Relaxed structures: PdTeO3

In PdTeO3, a fraction x of the Pd atoms was replaced by Pt. Every composition used one cell of 10 atoms with 2 of these sites, and the atoms and the lattice relaxed.

PdTeO3 (P21/m), relaxed in LDA (VASP):
{"group": "P2_1/m", "cell": {"a": 3.784, "b": 6.193, "c": 6.13, "beta": 101.49}, "sites": [["O", "2e", 0.2949, 0.75, 0.9405], ["O", "4f", 0.2916, 0.0258, 0.3069], ["Pd", "2a", 0, 0, 0], ["Te", "2e", 0.3499, 0.75, 0.624]]}

PdPtTe2O6 (P-1), relaxed in rVV10 (our DFT code):
{"group": "P-1", "cell": {"a": 4.0, "b": 6.16, "c": 6.546, "alpha": 89.83, "beta": 88.99, "gamma": 80.25}, "sites": [["O", "2i", 0.2822, 0.0564, 0.2482], ["O", "2i", 0.2873, 0.6924, 0.9678], ["O", "2i", 0.2933, 0.6962, 0.5315], ["Pd", "1a", 0, 0, 0], ["Pt", "1b", 0, 0, 0.5], ["Te", "2i", 0.3777, 0.3692, 0.2505]]}

PdPtTe2O6 (P-1), relaxed in LDA (VASP):
{"group": "P-1", "cell": {"a": 3.874, "b": 6.03, "c": 6.25, "alpha": 90.1, "beta": 91.61, "gamma": 101.24}, "sites": [["O", "2i", 0.2857, 0.3111, 0.0302], ["O", "2i", 0.286, 0.9404, 0.7552], ["O", "2i", 0.3049, 0.3041, 0.4739], ["Pd", "1a", 0, 0, 0], ["Pt", "1b", 0, 0, 0.5], ["Te", "2i", 0.3541, 0.6202, 0.7486]]}

PtTeO3 (P21/m), relaxed in rVV10 (our DFT code):
{"group": "P2_1/m", "cell": {"a": 4.08, "b": 6.716, "c": 5.922, "beta": 98.18}, "sites": [["O", "2e", 0.2694, 0.75, 0.9485], ["O", "4f", 0.2872, 0.0376, 0.3081], ["Pt", "2a", 0, 0, 0], ["Te", "2e", 0.3889, 0.75, 0.6261]]}
